Relaxed structures: FeIr3Rh12

The amount of Ag in FeIr3Rh12 was varied, by putting it in place of one Rh atom (site 1 of 5) in cells of 32 and 16 atoms. In each cell the atoms and the lattice relaxed.

FeIr3Rh12 (P4/mmm), spin-polarized, relaxed in PBEsol:
{"group": "P4/mmm", "cell": {"a": 3.781, "c": 15.111}, "sites": [["Fe", "1a", 0, 0, 0], ["Ir", "1b", 0, 0, 0.5], ["Ir", "2g", 0, 0, 0.2485], ["Rh", "1c", 0.5, 0.5, 0], ["Rh", "1d", 0.5, 0.5, 0.5], ["Rh", "2h", 0.5, 0.5, 0.2487], ["Rh", "4i", 0, 0.5, 0.1227], ["Rh", "4i", 0, 0.5, 0.3739]]}

FeIr3Rh12 (P4/mmm), spin-polarized, relaxed in r2SCAN+rVV10:
{"group": "P4/mmm", "cell": {"a": 3.791, "c": 15.164}, "sites": [["Fe", "1a", 0, 0, 0], ["Ir", "1b", 0, 0, 0.5], ["Ir", "2g", 0, 0, 0.2493], ["Rh", "1c", 0.5, 0.5, 0], ["Rh", "1d", 0.5, 0.5, 0.5], ["Rh", "2h", 0.5, 0.5, 0.2492], ["Rh", "4i", 0, 0.5, 0.1238], ["Rh", "4i", 0, 0.5, 0.3741]]}

FeIr3Rh12 (P4/mmm), spin-polarized, relaxed in HSE03:
{"group": "P4/mmm", "cell": {"a": 3.788, "c": 15.163}, "sites": [["Fe", "1a", 0, 0, 0], ["Ir", "1b", 0, 0, 0.5], ["Ir", "2g", 0, 0, 0.2503], ["Rh", "1c", 0.5, 0.5, 0], ["Rh", "1d", 0.5, 0.5, 0.5], ["Rh", "2h", 0.5, 0.5, 0.2498], ["Rh", "4i", 0, 0.5, 0.1249], ["Rh", "4i", 0, 0.5, 0.3743]]}

FeIr3Rh12 (P4/mmm), spin-polarized, relaxed in HSE06:
{"group": "P4/mmm", "cell": {"a": 3.785, "c": 15.149}, "sites": [["Fe", "1a", 0, 0, 0], ["Ir", "1b", 0, 0, 0.5], ["Ir", "2g", 0, 0, 0.2503], ["Rh", "1c", 0.5, 0.5, 0], ["Rh", "1d", 0.5, 0.5, 0.5], ["Rh", "2h", 0.5, 0.5, 0.2498], ["Rh", "4i", 0, 0.5, 0.1249], ["Rh", "4i", 0, 0.5, 0.3742]]}

Ag substituting for Rh (site 1 of 5) in FeIr3Rh12 (P4/mmm), 4.17% Ag, spin-polarized, relaxed in r2SCAN:
{"group": "I4/mmm", "cell": {"a": 5.4, "c": 30.403}, "sites": [["Ag", "2a", 0, 0, 0], ["Fe", "4c", 0, 0.5, 0], ["Ir", "4d", 0, 0.5, 0.25], ["Ir", "8g", 0, 0.5, 0.125], ["Rh", "2b", 0, 0, 0.5], ["Rh", "4e", 0, 0, 0.1246], ["Rh", "4e", 0, 0, 0.2501], ["Rh", "4e", 0, 0, 0.3749], ["Rh", "16m", 0.247, 0.247, 0.4368], ["Rh", "16m", 0.2499, 0.2499, 0.1873]]}

Ag substituting for Rh (site 1 of 5) in FeIr3Rh12 (P4/mmm), 4.17% Ag, spin-polarized, relaxed in PBEsol:
{"group": "I4/mmm", "cell": {"a": 5.367, "c": 30.203}, "sites": [["Ag", "2a", 0, 0, 0], ["Fe", "4c", 0, 0.5, 0], ["Ir", "4d", 0, 0.5, 0.25], ["Ir", "8g", 0, 0.5, 0.1246], ["Rh", "2b", 0, 0, 0.5], ["Rh", "4e", 0, 0, 0.1243], ["Rh", "4e", 0, 0, 0.2501], ["Rh", "4e", 0, 0, 0.3752], ["Rh", "16m", 0.2469, 0.2469, 0.4374], ["Rh", "16m", 0.2499, 0.2499, 0.1872]]}

Ag substituting for Rh (site 1 of 5) in FeIr3Rh12 (P4/mmm), 4.17% Ag, spin-polarized, relaxed in r2SCAN+rVV10:
{"group": "I4/mmm", "cell": {"a": 5.382, "c": 30.299}, "sites": [["Ag", "2a", 0, 0, 0], ["Fe", "4c", 0, 0.5, 0], ["Ir", "4d", 0, 0.5, 0.25], ["Ir", "8g", 0, 0.5, 0.125], ["Rh", "2b", 0, 0, 0.5], ["Rh", "4e", 0, 0, 0.1246], ["Rh", "4e", 0, 0, 0.2501], ["Rh", "4e", 0, 0, 0.375], ["Rh", "16m", 0.2471, 0.2471, 0.4369], ["Rh", "16m", 0.2499, 0.2499, 0.1873]]}

Ag substituting for Rh (site 1 of 5) in FeIr3Rh12 (P4/mmm), 8.33% Ag, spin-polarized, relaxed in r2SCAN:
{"group": "P4/mmm", "cell": {"a": 3.825, "c": 15.248}, "sites": [["Ag", "1c", 0.5, 0.5, 0], ["Fe", "1a", 0, 0, 0], ["Ir", "1b", 0, 0, 0.5], ["Ir", "2g", 0, 0, 0.251], ["Rh", "1d", 0.5, 0.5, 0.5], ["Rh", "2h", 0.5, 0.5, 0.2499], ["Rh", "4i", 0, 0.5, 0.1283], ["Rh", "4i", 0, 0.5, 0.375]]}

Ag substituting for Rh (site 1 of 5) in FeIr3Rh12 (P4/mmm), 8.33% Ag, spin-polarized, relaxed in PBEsol:
{"group": "P4/mmm", "cell": {"a": 3.802, "c": 15.156}, "sites": [["Ag", "1c", 0.5, 0.5, 0], ["Fe", "1a", 0, 0, 0], ["Ir", "1b", 0, 0, 0.5], ["Ir", "2g", 0, 0, 0.2503], ["Rh", "1d", 0.5, 0.5, 0.5], ["Rh", "2h", 0.5, 0.5, 0.2496], ["Rh", "4i", 0, 0.5, 0.1276], ["Rh", "4i", 0, 0.5, 0.3748]]}

Ag substituting for Rh (site 1 of 5) in FeIr3Rh12 (P4/mmm), 8.33% Ag, spin-polarized, relaxed in r2SCAN+rVV10:
{"group": "P4/mmm", "cell": {"a": 3.813, "c": 15.193}, "sites": [["Ag", "1c", 0.5, 0.5, 0], ["Fe", "1a", 0, 0, 0], ["Ir", "1b", 0, 0, 0.5], ["Ir", "2g", 0, 0, 0.2509], ["Rh", "1d", 0.5, 0.5, 0.5], ["Rh", "2h", 0.5, 0.5, 0.2498], ["Rh", "4i", 0, 0.5, 0.128], ["Rh", "4i", 0, 0.5, 0.3749]]}

Ag substituting for Rh (site 1 of 5) in FeIr3Rh12 (P4/mmm), 8.33% Ag, spin-polarized, relaxed in HSE03 (doubtful):
{"group": "P4/mmm", "cell": {"a": 3.813, "c": 15.23}, "sites": [["Ag", "1c", 0.5, 0.5, 0], ["Fe", "1a", 0, 0, 0], ["Ir", "1b", 0, 0, 0.5], ["Ir", "2g", 0, 0, 0.2521], ["Rh", "1d", 0.5, 0.5, 0.5], ["Rh", "2h", 0.5, 0.5, 0.2508], ["Rh", "4i", 0, 0.5, 0.1296], ["Rh", "4i", 0, 0.5, 0.3756]]}

Ag substituting for Rh (site 1 of 5) in FeIr3Rh12 (P4/mmm), 8.33% Ag, spin-polarized, relaxed in HSE06 (doubtful):
{"group": "P4/mmm", "cell": {"a": 3.81, "c": 15.227}, "sites": [["Ag", "1c", 0.5, 0.5, 0], ["Fe", "1a", 0, 0, 0], ["Ir", "1b", 0, 0, 0.5], ["Ir", "2g", 0, 0, 0.252], ["Rh", "1d", 0.5, 0.5, 0.5], ["Rh", "2h", 0.5, 0.5, 0.2509], ["Rh", "4i", 0, 0.5, 0.1297], ["Rh", "4i", 0, 0.5, 0.3756]]}
